Relaxed structures: K3NaCr2O8

A uniaxial stress strained K3NaCr2O8 along [0001]. Positive strain is tensile. The atoms and the rest of the lattice relaxed, so that the only stress is the imposed one.

K3NaCr2O8 (P-3m1), relaxed in PBEsol (VASP):
{"group": "P-3m1", "cell": {"a": 5.823, "c": 7.485}, "sites": [["Cr", "2d", "1/3", "2/3", 0.2764], ["K", "1b", 0, 0, 0.5], ["K", "2d", "1/3", "2/3", 0.8369], ["Na", "1a", 0, 0, 0], ["O", "2d", "1/3", "2/3", 0.4938], ["O", "6i", 0.1798, 0.3595, 0.1987]]}

K3NaCr2O8 (P-3m1), +1% uniaxial strain along [0001], relaxed in PBEsol (VASP):
{"group": "P-3m1", "cell": {"a": 5.812, "c": 7.56}, "sites": [["Cr", "2d", "1/3", "2/3", 0.2756], ["K", "1b", 0, 0, 0.5], ["K", "2d", "1/3", "2/3", 0.834], ["Na", "1a", 0, 0, 0], ["O", "2d", "1/3", "2/3", 0.4911], ["O", "6i", 0.1795, 0.3589, 0.1988]]}

K3NaCr2O8 (P-3m1), +1% uniaxial strain along [0001], relaxed in r2SCAN (VASP):
{"group": "P-3m1", "cell": {"a": 5.81, "c": 7.569}, "sites": [["Cr", "2d", "1/3", "2/3", 0.2757], ["K", "1b", 0, 0, 0.5], ["K", "2d", "1/3", "2/3", 0.8374], ["Na", "1a", 0, 0, 0], ["O", "2d", "1/3", "2/3", 0.4922], ["O", "6i", 0.1788, 0.3576, 0.1977]]}

K3NaCr2O8 (P-3m1), +2% uniaxial strain along [0001], relaxed in PBEsol (VASP):
{"group": "P-3m1", "cell": {"a": 5.801, "c": 7.634}, "sites": [["Cr", "2d", "1/3", "2/3", 0.2752], ["K", "1b", 0, 0, 0.5], ["K", "2d", "1/3", "2/3", 0.8312], ["Na", "1a", 0, 0, 0], ["O", "2d", "1/3", "2/3", 0.4886], ["O", "6i", 0.1792, 0.3583, 0.1991]]}

K3NaCr2O8 (P-3m1), +2% uniaxial strain along [0001], relaxed in r2SCAN (VASP):
{"group": "P-3m1", "cell": {"a": 5.8, "c": 7.644}, "sites": [["Cr", "2d", "1/3", "2/3", 0.2748], ["K", "1b", 0, 0, 0.5], ["K", "2d", "1/3", "2/3", 0.8346], ["Na", "1a", 0, 0, 0], ["O", "2d", "1/3", "2/3", 0.4893], ["O", "6i", 0.1785, 0.3571, 0.1977]]}

K3NaCr2O8 (P-3m1), +3% uniaxial strain along [0001], relaxed in PBEsol (VASP):
{"group": "P-3m1", "cell": {"a": 5.791, "c": 7.709}, "sites": [["Cr", "2d", "1/3", "2/3", 0.2746], ["K", "1b", 0, 0, 0.5], ["K", "2d", "1/3", "2/3", 0.8282], ["Na", "1a", 0, 0, 0], ["O", "2d", "1/3", "2/3", 0.4861], ["O", "6i", 0.1789, 0.3577, 0.1993]]}

K3NaCr2O8 (P-3m1), +3% uniaxial strain along [0001], relaxed in r2SCAN (VASP):
{"group": "P-3m1", "cell": {"a": 5.791, "c": 7.719}, "sites": [["Cr", "2d", "1/3", "2/3", 0.2742], ["K", "1b", 0, 0, 0.5], ["K", "2d", "1/3", "2/3", 0.8321], ["Na", "1a", 0, 0, 0], ["O", "2d", "1/3", "2/3", 0.4867], ["O", "6i", 0.1783, 0.3565, 0.1978]]}

K3NaCr2O8 (P-3m1), +3% uniaxial strain along [0001], other dimensions held, relaxed in PBEsol (VASP):
{"group": "P-3m1", "cell": {"a": 5.823, "c": 7.709}, "sites": [["Cr", "2d", "1/3", "2/3", 0.2737], ["K", "1b", 0, 0, 0.5], ["K", "2d", "1/3", "2/3", 0.8276], ["Na", "1a", 0, 0, 0], ["O", "2d", "1/3", "2/3", 0.4853], ["O", "6i", 0.1796, 0.3591, 0.1987]]}

K3NaCr2O8 (P-3m1), +3% uniaxial strain along [0001], other dimensions held, relaxed in r2SCAN (VASP):
{"group": "P-3m1", "cell": {"a": 5.82, "c": 7.719}, "sites": [["Cr", "2d", "1/3", "2/3", 0.2734], ["K", "1b", 0, 0, 0.5], ["K", "2d", "1/3", "2/3", 0.8314], ["Na", "1a", 0, 0, 0], ["O", "2d", "1/3", "2/3", 0.486], ["O", "6i", 0.1789, 0.3578, 0.1972]]}
